Relaxed structures: ScInGa2O6

The amount of Sn in ScInGa2O6 was varied, by putting it in place of one Ga atom (site 2 of 2) in cells of 40 and 20 atoms. In each cell the atoms and the lattice relaxed.

Sn substituting for Ga (site 2 of 2) in ScInGa2O6 (R3), 12.5% Sn, relaxed in PBE (VASP):
{"group": "R3", "cell": {"a": 10.648, "c": 14.212}, "sites": [["Ga", "3a", 0, 0, 0.6397], ["Ga", "9b", 0.0027, 0.5015, 0.8563], ["Ga", "9b", 0.1676, 0.3373, 0.9802], ["In", "3a", 0, 0, 0.3573], ["In", "9b", 0.0013, 0.5013, 0.3611], ["O", "9b", 0.0067, 0.8358, 0.5812], ["O", "9b", 0.0083, 0.3357, 0.5811], ["O", "9b", 0.0282, 0.1867, 0.0821], ["O", "9b", 0.0291, 0.6874, 0.0843], ["O", "9b", 0.1512, 0.013, 0.7484], ["O", "9b", 0.1544, 0.6728, 0.5832], ["O", "9b", 0.1593, 0.1574, 0.248], ["O", "9b", 0.1607, 0.4726, 0.0822], ["Sc", "3a", 0, 0, 0.1449], ["Sc", "9b", 0.0086, 0.5043, 0.1457], ["Sn", "3a", 0, 0, 0.8571]]}

Sn substituting for Ga (site 2 of 2) in ScInGa2O6 (R3), 25% Sn, spin-polarized, relaxed in PBE (VASP):
20
Lattice="-2.6828 -4.6467 0 -2.6828 4.6467 0 0 -3.0978 -9.524" pbc="T T T"
Ga -2.683 -4.647 -9.154
O -3.518 -3.046 -8.293
O -0.968 -1.523 -8.293
O -3.562 -0.077 -8.293
Ga -2.683 1.549 -7.477
Sc -2.683 -1.549 -6.85
O -1.53 -3.011 -5.968
O -4.525 -1.816 -5.968
O -1.993 0.18 -5.968
In -2.683 -4.647 -5.177
Ga -2.683 1.549 -4.536
O -3.641 -3.324 -3.571
O -0.666 -1.491 -3.571
O -3.741 0.169 -3.571
Sn -2.683 -1.549 -2.78
Sc -2.683 -4.647 -2.038
O -1.983 -2.935 -1.132
O -4.233 -1.462 -1.132
O -1.832 -0.25 -1.132
In -2.683 1.549 -0.334
